Crystal record: Y2Ga4ScAlN8 (P3m1)

Y2Ga4ScAlN8 was derived from InGa2AlN4 (P3m1; itself made from GaN by substitution) by replacing In by Y, then replacing 50% of the Al by Sc in an ordered pattern. Its cell repeats the parent's along one axis only, so it is a superlattice, whose gap and energy can be far from those of a well-mixed alloy.

We optimised the atoms and lattice with plane-wave PBEsol in VASP, keeping the symmetry. For comparison we relaxed it with the machine-learned potential PET-MAD-S 1.6.

Computing times, on virtual CPUs of a shared server
Method | k-points | One run
PBEsol (VASP) | 8×8×1 | 4.3 min on 1 CPU
revTPSS (VASP) | 8×8×1 | 47 min on 1 CPU
PET-MAD-S 1.6 | n/a | under 1 s on 1 CPU
One run is the wall time to compute the 16-atom cell from scratch, at fixed geometry with those k-points, plus any analysis of its bands, orbitals and charges, which differs between methods.

The crystal is trigonal, P3m1 (No. 156), with a = 3.334 Å, c = 21.815 Å. Its sites are N 1c (2/3, 1/3, 0.2013), 1c (2/3, 1/3, 0.7102), 1b (1/3, 2/3, 0.0868), 1b (1/3, 2/3, 0.5960), 1c (2/3, 1/3, 0.4796), 1c (2/3, 1/3, 0.9706), 1b (1/3, 2/3, 0.3484), 1b (1/3, 2/3, 0.8584); Sc 1c (2/3, 1/3, 0.3823); Al 1c (2/3, 1/3, 0.8838); Ga 1c (2/3, 1/3, 0.1127), 1c (2/3, 1/3, 0.6217), 1b (1/3, 2/3, 0.5061), 1b (1/3, 2/3, 0.9969); Y 1b (1/3, 2/3, 0.2430), 1b (1/3, 2/3, 0.7521).

Method | Band gap (eV) | Formation energy (eV/atom) | Volume per atom (Å³) | Bulk modulus (GPa)
PBEsol | 1.84 | −0.977 | 13.12 | n/a
PET-MAD-S 1.6 | n/a | −1.059 | 13.24 | 151

In PBEsol the gap is indirect; the valence edge is mainly N p; the conduction edge is mainly N s and Ga s.

At 0 K, PET-MAD-S 1.6 finds no imaginary vibration in a supercell of 64 atoms.